Monoclinic CrFeIr2 from first principles

This crystal was derived from CrIr (Pmma) by making a 2 + 2 superlattice of Cr and Fe (100) planes ({0001} on the underlying hexagonal axes).

PBEsol: plane-wave DFT (GPAW), gave the structure
SevenNet-0: machine-learned potential, relaxed for itself

Computing times, on virtual CPUs of a shared Intel Xeon server
Method | k-points | One run
PBEsol (GPAW) | 14×8×5 | 5.9 min on 8 CPUs
TM (VASP) | 14×8×5 | not given
SevenNet-0 | n/a | under 1 s on 1 CPU
One run is the wall time to compute the 8-atom cell from scratch, at fixed geometry with those k-points, plus any analysis of its bands, orbitals and charges, which differs between methods.

The density of states is a broadened average over interpolated bands, and can be 20% or more from the value at the Fermi level itself. The spins were started parallel, and another order may lie lower.

The crystal is monoclinic (P2/m). Its primitive cell in extended XYZ format, in Å:
8
Lattice="2.6475 0 0 0 4.5355 -0.0093 0 -0.017 8.2957" pbc="T T T"
Fe 0 0.733 3.097
Fe 0 3.785 5.19
Cr 0 0.705 7.246
Cr 0 3.814 1.041
Ir 1.324 3.082 3.098
Ir 1.324 3.067 7.263
Ir 1.324 1.452 1.023
Ir 1.324 1.437 5.189

Property | Method and value
Formation energy (eV/atom) | PBEsol gives −0.168, SevenNet-0 gives −0.223
Spin moment per atom (μB) | PBEsol gives 0.24
Volume per atom (Å³) | PBEsol gives 12.45, SevenNet-0 gives 13.04
Bulk modulus (GPa) | SevenNet-0 gives 297
Density of states within 0.4 eV of E_F (states/eV per atom) | PBEsol gives 1.00

It has no band gap in PBEsol, and the states at the Fermi level are mainly Fe d, Ir d and Cr d. In ABINIT, PBEsol converged to another spin state.

At 0 K, SevenNet-0 finds no imaginary vibration in a supercell of 64 atoms.